Relaxed structures: LiHFePO5

In LiHFePO5, the spins of the Fe atoms were started parallel, alternating in sign from one plane of Fe to the next, or absent. The atoms, the lattice and the sizes of the moments relaxed in each state.

LiHFePO5 (P-1), spins ferromagnetic, relaxed in PBE (VASP):
{"group": "P-1", "cell": {"a": 5.162, "b": 5.417, "c": 7.423, "alpha": 106.09, "beta": 109.3, "gamma": 98.09}, "sites": [["Fe", "1a", 0, 0, 0], ["Fe", "1b", 0, 0, 0.5], ["H", "2i", 0.3612, 0.0686, 0.3445], ["Li", "2i", 0.2509, 0.608, 0.1748], ["O", "2i", 0.1149, 0.6538, 0.8823], ["O", "2i", 0.1646, 0.9536, 0.2787], ["O", "2i", 0.2651, 0.7863, 0.6177], ["O", "2i", 0.3134, 0.3412, 0.6666], ["O", "2i", 0.3664, 0.2437, 0.0693], ["P", "2i", 0.323, 0.636, 0.7702]]}

LiHFePO5 (P-1), spins alternating (001) planes, relaxed in PBE (VASP):
{"group": "P-1", "cell": {"a": 5.151, "b": 5.423, "c": 7.367, "alpha": 106.02, "beta": 108.97, "gamma": 98.46}, "sites": [["Fe", "1a", 0, 0, 0], ["Fe", "1b", 0, 0, 0.5], ["H", "2i", 0.3561, 0.0707, 0.3432], ["Li", "2i", 0.2501, 0.6084, 0.1746], ["O", "2i", 0.1155, 0.6528, 0.8816], ["O", "2i", 0.1581, 0.9555, 0.277], ["O", "2i", 0.2713, 0.787, 0.6164], ["O", "2i", 0.3128, 0.3403, 0.6644], ["O", "2i", 0.3649, 0.2459, 0.0698], ["P", "2i", 0.3241, 0.6354, 0.7688]]}

LiHFePO5 (P-1), no spin, relaxed in PBE (VASP):
{"group": "P-1", "cell": {"a": 5.087, "b": 5.267, "c": 7.084, "alpha": 106.59, "beta": 108.85, "gamma": 98.24}, "sites": [["Fe", "1a", 0, 0, 0], ["Fe", "1b", 0, 0, 0.5], ["H", "2i", 0.3463, 0.0719, 0.347], ["Li", "2i", 0.2537, 0.6085, 0.1793], ["O", "2i", 0.1099, 0.6659, 0.8833], ["O", "2i", 0.1426, 0.9612, 0.2746], ["O", "2i", 0.2751, 0.8016, 0.6072], ["O", "2i", 0.3041, 0.339, 0.6555], ["O", "2i", 0.3643, 0.243, 0.0676], ["P", "2i", 0.3224, 0.6455, 0.7656]]}
